Relaxed structures: ReSTe

One point defect at a time was put into ReSTe: Re-on-S antisite; Re-on-Te antisite; H interstitial. The perfect cell has 24 atoms. Its lattice was held, and the atoms relaxed.

A neutral Re-on-S antisite in ReSTe (I-4m2), 24-atom cell, spin-polarized, relaxed in r2SCAN (VASP):
24
Lattice="0 5.0677 -5.0677 0 5.0677 5.0677 10.1353 0 0" pbc="T T T"
Re 9.085 4.122 -4.122
S 1.238 3.784 -3.784
Te 6.322 3.781 -3.781
Te 3.768 6.346 -3.754
S 1.305 1.315 -1.315
Te 6.365 1.294 -1.294
S 3.789 3.722 -1.273
Te 8.83 3.802 -1.318
Te 1.283 6.373 -1.306
S 6.342 6.403 -1.335
Te 3.768 8.822 -1.278
Re 9.139 1.027 -1.027
Re 6.069 4.093 -0.96
Re 4.066 6.033 -0.965
Re 0.948 1.014 0.976
Re 4.147 4.061 1.006
Re 6.069 6.027 0.975
S 8.763 1.379 1.242
Te 1.314 3.788 1.279
S 3.789 6.341 1.345
Te 8.83 6.385 1.266
Re 6.683 3.521 1.547
S 8.763 3.826 3.688
Re 0.948 4.092 4.053

A neutral Re-on-S antisite in ReSTe (I-4m2), 24-atom cell, spin-polarized, relaxed in PBEsol (VASP):
24
Lattice="0 5.0152 -5.0152 0 5.0152 5.0152 10.0304 0 0" pbc="T T T"
Re 8.957 4.101 -4.101
S 1.201 3.737 -3.737
Te 6.23 3.735 -3.735
Te 3.734 6.254 -3.708
S 6.273 6.371 -1.356
S 1.319 1.319 -1.319
Te 6.3 1.272 -1.272
Te 8.75 3.788 -1.311
Te 1.252 6.301 -1.286
S 3.759 3.643 -1.248
Te 3.734 8.723 -1.238
Re 9.048 1.04 -1.04
Re 6.033 4.047 -0.931
Re 4.024 5.95 -0.935
Re 0.921 1.016 0.963
Re 4.143 3.991 1.024
Re 6.033 5.946 0.968
S 8.61 1.432 1.204
Te 8.75 6.326 1.227
Te 1.319 3.761 1.254
S 3.759 6.263 1.372
Re 6.685 3.424 1.591
S 8.61 3.812 3.583
Re 0.921 4.052 3.999

A neutral Re-on-S antisite in ReSTe (I-4m2), 24-atom cell, spin-polarized, relaxed in PBE (GPAW):
24
Lattice="0 5.0807 -5.0807 0 5.0807 5.0807 10.1613 0 0" pbc="T T T"
Re 9.097 4.139 -4.139
S 1.23 3.792 -3.792
Te 6.332 3.782 -3.782
Te 3.781 6.36 -3.76
S 6.351 6.437 -1.356
S 1.317 1.321 -1.321
Te 6.389 1.297 -1.297
S 3.806 3.723 -1.272
Te 8.85 3.814 -1.322
Te 1.282 6.39 -1.31
Te 3.781 8.84 -1.279
Re 9.166 1.037 -1.037
Re 6.095 4.109 -0.952
Re 4.077 6.044 -0.964
Re 0.945 1.018 0.978
Re 4.172 4.064 1.016
Re 6.095 6.032 0.971
S 8.766 1.402 1.233
Te 1.326 3.798 1.283
Te 8.85 6.403 1.266
S 3.806 6.353 1.357
Re 6.709 3.506 1.575
S 8.766 3.848 3.678
Re 0.945 4.102 4.062

A neutral H interstitial in ReSTe (I-4m2), 24-atom cell, relaxed in r2SCAN (VASP):
25
Lattice="0 5.0677 -5.0677 0 5.0677 5.0677 10.1353 0 0" pbc="T T T"
Te 6.405 3.762 -3.756
S 1.319 3.794 -3.737
S 1.319 1.33 -1.274
Te 6.405 1.311 -1.306
S 3.792 3.786 -1.282
Te 8.87 3.777 -1.291
Te 1.336 6.383 -1.285
S 6.419 6.382 -1.301
Re 6.089 4.085 -0.982
Re 4.129 6.079 -0.966
H 5.519 0.876 0.876
Re 0.957 1.009 1.009
Re 4.129 4.102 1.012
Re 6.107 6.05 0.983
Re 9.159 9.145 0.988
S 8.821 1.301 1.301
Te 1.336 3.783 1.315
S 6.419 3.767 1.314
S 3.822 6.398 1.33
Te 8.874 6.36 1.292
Te 3.841 1.365 1.365
Te 3.811 3.824 3.824
S 8.864 3.76 3.76
Re 1.019 4.101 4.101
Re 9.159 6.056 4.077

A neutral H interstitial in ReSTe (I-4m2), 24-atom cell, relaxed in PBEsol (VASP):
25
Lattice="0 5.0152 -5.0152 0 5.0152 5.0152 10.0304 0 0" pbc="T T T"
Re 9.054 4.043 -4.027
S 1.315 3.738 -3.682
Te 6.308 3.742 -3.727
S 1.315 1.333 -1.278
Te 6.308 1.289 -1.273
S 3.714 3.72 -1.295
Te 8.77 3.753 -1.262
Te 1.301 6.309 -1.258
S 6.349 6.322 -1.321
Re 9.054 0.989 -0.972
Re 6.005 4.03 -0.985
Re 4.061 6.007 -0.968
H 5.807 0.933 0.933
Re 0.963 1.001 1.001
Re 4.061 4.047 0.991
Re 6.026 5.978 0.963
Te 3.783 1.31 1.31
S 8.708 1.315 1.315
S 6.349 3.694 1.307
Te 1.301 3.758 1.294
S 3.757 6.343 1.328
Te 8.774 6.295 1.28
S 8.744 3.716 3.716
Te 3.773 3.772 3.772
Re 0.999 4.058 4.058

A neutral H interstitial in ReSTe (I-4m2), 24-atom cell, relaxed in PBE (GPAW):
25
Lattice="0 5.0807 -5.0807 0 5.0807 5.0807 10.1613 0 0" pbc="T T T"
Re 9.182 4.089 -4.087
Te 6.422 3.772 -3.765
S 1.323 3.805 -3.743
S 1.323 1.338 -1.276
Te 6.422 1.316 -1.308
S 3.798 3.794 -1.286
Te 8.891 3.787 -1.293
Te 1.34 6.402 -1.284
S 6.436 6.399 -1.308
Re 9.182 0.994 -0.991
Re 6.103 4.094 -0.987
Re 4.137 6.097 -0.968
H 5.545 0.851 0.851
Re 0.963 1.015 1.015
Re 4.137 4.112 1.016
Re 6.124 6.066 0.985
S 8.841 1.308 1.308
Te 1.34 3.797 1.321
S 6.436 3.773 1.318
S 3.833 6.418 1.337
Te 8.896 6.378 1.297
Te 3.842 1.369 1.369
Te 3.823 3.832 3.832
S 8.887 3.769 3.769
Re 1.024 4.113 4.113
